Relaxed structures: PtRhAl4

A uniaxial stress strained PtRhAl4 along [100]. Positive strain is tensile. The atoms and the rest of the lattice relaxed, so that the only stress is the imposed one.

PtRhAl4 (P4/mmm), unstable to distortion according to a learned potential, relaxed in PBEsol (VASP):
{"group": "P4/mmm", "cell": {"a": 4.283, "c": 5.552}, "sites": [["Al", "4i", 0, 0.5, 0.2452], ["Pt", "1b", 0, 0, 0.5], ["Rh", "1a", 0, 0, 0]]}

PtRhAl4 (P4/mmm), +1.5% uniaxial strain along [100], relaxed in PBEsol (VASP):
{"group": "Pmmm", "cell": {"a": 4.28, "b": 4.347, "c": 5.532}, "sites": [["Al", "2r", 0, 0.5, 0.2454], ["Al", "2s", 0.5, 0, 0.2453], ["Pt", "1c", 0, 0, 0.5], ["Rh", "1a", 0, 0, 0]]}

PtRhAl4 (P4/mmm), +3% uniaxial strain along [100], relaxed in PBEsol (VASP):
{"group": "Pmmm", "cell": {"a": 4.276, "b": 4.412, "c": 5.515}, "sites": [["Al", "2r", 0, 0.5, 0.2456], ["Al", "2s", 0.5, 0, 0.2454], ["Pt", "1c", 0, 0, 0.5], ["Rh", "1a", 0, 0, 0]]}

PtRhAl4 (P4/mmm), +4.5% uniaxial strain along [100], relaxed in PBEsol (VASP):
{"group": "Pmmm", "cell": {"a": 4.27, "b": 4.476, "c": 5.501}, "sites": [["Al", "2r", 0, 0.5, 0.2457], ["Al", "2s", 0.5, 0, 0.2455], ["Pt", "1c", 0, 0, 0.5], ["Rh", "1a", 0, 0, 0]]}

PtRhAl4 (P4/mmm), +4.5% uniaxial strain along [100], other dimensions held, relaxed in PBEsol (VASP):
{"group": "Pmmm", "cell": {"a": 4.283, "b": 4.476, "c": 5.552}, "sites": [["Al", "2r", 0, 0.5, 0.2456], ["Al", "2s", 0.5, 0, 0.2454], ["Pt", "1c", 0, 0, 0.5], ["Rh", "1a", 0, 0, 0]]}
